Relaxed structures: SnSi4C5

Biaxial strain was applied to SnSi4C5 in the (001) plane. Positive strain is tensile. Indices refer to the conventional cell of the ordered crystal (Imm2). The atoms and the rest of the lattice relaxed, so that the only stress is the imposed one.

SnSi4C5 (Imm2), relaxed in PBEsol (VASP):
{"group": "Imm2", "cell": {"a": 3.166, "b": 15.907, "c": 4.487}, "sites": [["C", "2a", 0, 0, 0.939], ["C", "4d", 0, 0.1998, 0.0102], ["C", "4d", 0, 0.3879, 0.017], ["Si", "4d", 0, 0.1051, 0.7495], ["Si", "4d", 0, 0.2961, 0.7543], ["Sn", "2b", 0, 0.5, 0.7491]]}

SnSi4C5 (Imm2), -1% biaxial strain in the (001) plane, relaxed in PBEsol (VASP):
{"group": "Imm2", "cell": {"a": 3.135, "b": 15.748, "c": 4.52}, "sites": [["C", "2a", 0, 0, 0.9394], ["C", "4d", 0, 0.1997, 0.0103], ["C", "4d", 0, 0.3878, 0.0168], ["Si", "4d", 0, 0.1052, 0.7495], ["Si", "4d", 0, 0.2961, 0.7542], ["Sn", "2b", 0, 0.5, 0.7491]]}

SnSi4C5 (Imm2), -0.5% biaxial strain in the (001) plane, relaxed in PBEsol (VASP):
{"group": "Imm2", "cell": {"a": 3.15, "b": 15.828, "c": 4.504}, "sites": [["C", "2a", 0, 0, 0.9392], ["C", "4d", 0, 0.1997, 0.0103], ["C", "4d", 0, 0.3878, 0.0169], ["Si", "4d", 0, 0.1052, 0.7495], ["Si", "4d", 0, 0.2961, 0.7542], ["Sn", "2b", 0, 0.5, 0.7491]]}

SnSi4C5 (Imm2), +0.5% biaxial strain in the (001) plane, relaxed in PBEsol (VASP):
{"group": "Imm2", "cell": {"a": 3.182, "b": 15.987, "c": 4.47}, "sites": [["C", "2a", 0, 0, 0.0613], ["C", "4d", 0, 0.1998, 0.9898], ["C", "4d", 0, 0.3879, 0.9829], ["Si", "4d", 0, 0.1051, 0.2505], ["Si", "4d", 0, 0.2961, 0.2457], ["Sn", "2b", 0, 0.5, 0.2509]]}

SnSi4C5 (Imm2), +1% biaxial strain in the (001) plane, relaxed in PBEsol (VASP):
{"group": "Imm2", "cell": {"a": 3.198, "b": 16.066, "c": 4.453}, "sites": [["C", "2a", 0, 0, 0.0615], ["C", "4d", 0, 0.1998, 0.9899], ["C", "4d", 0, 0.3879, 0.9828], ["Si", "4d", 0, 0.1051, 0.2505], ["Si", "4d", 0, 0.2961, 0.2456], ["Sn", "2b", 0, 0.5, 0.2509]]}

SnSi4C5 (Imm2), +1% biaxial strain in the (001) plane, other dimensions held, relaxed in PBEsol (VASP):
{"group": "Imm2", "cell": {"a": 3.198, "b": 16.066, "c": 4.487}, "sites": [["C", "2a", 0, 0, 0.939], ["C", "4d", 0, 0.1998, 0.0101], ["C", "4d", 0, 0.3879, 0.0171], ["Si", "4d", 0, 0.1051, 0.7495], ["Si", "4d", 0, 0.2962, 0.7545], ["Sn", "2b", 0, 0.5, 0.7487]]}
